Zn2CdAl2 (I4/mmm)

This crystal was derived from Zn2InAl2 (I4/mmm) by replacing In by Cd.

How was it computed?
The geometry is from r2SCAN (500 eV cutoff) under symmetry constraints. Values from the hybrid HSE06 follow a separate relaxation.

Computing times, on virtual CPUs of a shared AMD EPYC server
Method | k-points | One run
r2SCAN | 10×10×10 | 45 s on 1 CPU
r2SCAN+SOC | 10×10×10 | 71 s on 1 CPU
HISS | 8×8×8 | 46 s on 4 CPUs
HSE06 | 8×8×8 | 45 s on 4 CPUs
One run is the wall time to compute the 5-atom cell from scratch, at fixed geometry with those k-points, plus any analysis of its bands, orbitals and charges, which differs between methods.

The plasma energy is the unscreened one, from the bands' slopes on the Fermi surface, which was sampled on a fine grid of its own, and not on the k-mesh. It is not the plasmon's energy, which is shifted by transitions between bands. Among metals that have been measured, Drude fits to optical data mostly come within 10% of such values for simple and noble metals. They are up to about 40% lower for transition metals and their compounds, and lower still for strongly correlated ones. The mean over directions is a root mean square. The product ρλ of resistivity and mean free path follows from the Fermi surface alone, which was sampled on a fine grid of its own, and not on the k-mesh. It assumes one mean free path λ for all electrons, and gives neither ρ nor λ by itself. The smaller it is, the less resistivity a thin film's or wire's surfaces add. As a guide to real films it is rough: among metals that have been measured, fits to resistivity against thickness match it for some, and are larger for most, at times tenfold. The mean over directions is a harmonic one, and can be far from the value in any one direction: here the values in the basal plane and along c differ by a factor of up to 1.6. HSE06 tends to make a metal's bands too wide and its moments too large, so a GGA is often nearer to measurement.

What does the calculation predict?
Property | Method and value
Formation energy (eV/atom) | r2SCAN gives 0.120, HSE06 gives 0.110
Volume per atom (Å³) | r2SCAN gives 18.05, HSE06 gives 18.55
Drude plasma energy (mean over directions), in eV | r2SCAN gives 8.09
Resistivity times mean free path, ρλ (mean over directions), in 10⁻¹⁶ Ω m² | r2SCAN gives 9.07

It has no band gap in r2SCAN. It has none in HISS or HSE06 either.

What is known of its stability?
At 0 K, HSE06 finds no imaginary vibration at the zone centre, though the machine-learned potential PET-MAD-S 1.6 finds it unstable, with imaginary vibration in a supercell of 40 atoms (down to 33i cm⁻¹). In r2SCAN it is unstable against its elements.

Where are the atoms?
data_Zn2CdAl2
_symmetry_space_group_name_H-M 'I4/mmm'
_symmetry_Int_Tables_number 139
_cell_length_a 3.913
_cell_length_b 3.913
_cell_length_c 11.787
_cell_angle_alpha 90
_cell_angle_beta 90
_cell_angle_gamma 90
loop_
_atom_site_label
_atom_site_fract_x
_atom_site_fract_y
_atom_site_fract_z
Al1 0 0.5 0.25
Zn1 0 0 0.3978
Cd1 0 0 0